W5AlN6 (P3m1)

The starting structure is that of WN (P6_3mc), with 1/6 of the W replaced by Al in one ordered arrangement.

How was it computed?
Structure relaxed by r2SCAN in our DFT code. Relaxed separately: the hybrid HSE06 (our DFT code).

Computing times, on virtual CPUs of a shared AMD EPYC server
Method | k-points | One run
r2SCAN (our DFT code) | 13×13×2 | 64 s on 1 CPU
TASK (VASP) | 13×13×2 | not given
SCAN (VASP) | 13×13×2 | not given
HSE06 (our DFT code) | 12×12×2 | 72 s on 6 CPUs
HISS+SOC (our DFT code) | 12×12×2 | 3.2 min on 16 CPUs
One run is the wall time to compute the 12-atom cell from scratch, at fixed geometry with those k-points, plus any analysis of its bands, orbitals and charges, which differs between methods.

HSE06 tends to make a metal's bands too wide and its moments too large, so a GGA is often nearer to measurement. The density of states is a broadened average over interpolated bands, and can be 20% or more from the value at the Fermi level itself.

Where are the atoms?
data_W5AlN6
_symmetry_space_group_name_H-M 'P3m1'
_symmetry_Int_Tables_number 156
_cell_length_a 2.936
_cell_length_b 2.936
_cell_length_c 18.481
_cell_angle_alpha 90
_cell_angle_beta 90
_cell_angle_gamma 120
loop_
_atom_site_label
_atom_site_fract_x
_atom_site_fract_y
_atom_site_fract_z
N1 0.3333 0.6667 0.0227
N2 0.6667 0.3333 0.1597
N3 0.3333 0.6667 0.3367
N4 0.6667 0.3333 0.5056
N5 0.3333 0.6667 0.6796
N6 0.6667 0.3333 0.8508
Al1 0.3333 0.6667 0.1246
W1 0.6667 0.3333 0.2706
W2 0.3333 0.6667 0.442
W3 0.6667 0.3333 0.6136
W4 0.3333 0.6667 0.7869
W5 0.6667 0.3333 0.9572

What is known of its stability?
At 0 K, PBEsol in our DFT code finds no imaginary vibration at the zone centre.

What does the calculation predict?
Property | Method and value
Formation energy (eV/atom) | r2SCAN gives −0.342, HSE06 gives −0.167
Volume per atom (Å³) | r2SCAN gives 11.49, HSE06 gives 11.38
Bulk modulus (GPa) | r2SCAN gives 297
Density of states within 0.4 eV of E_F (states/eV per atom) | r2SCAN gives 0.54, HSE06 gives 0.44

It has no band gap in r2SCAN, and the states at the Fermi level are mainly W d. It has none in HSE06 or HISS+SOC either. In Quantum ESPRESSO, PBEsol gives a formation energy of −0.424 eV/atom (while in our DFT code it gives −0.383 eV/atom). The machine-learned potential MACE-MPA-0 disagrees on the bulk modulus, giving 198 GPa.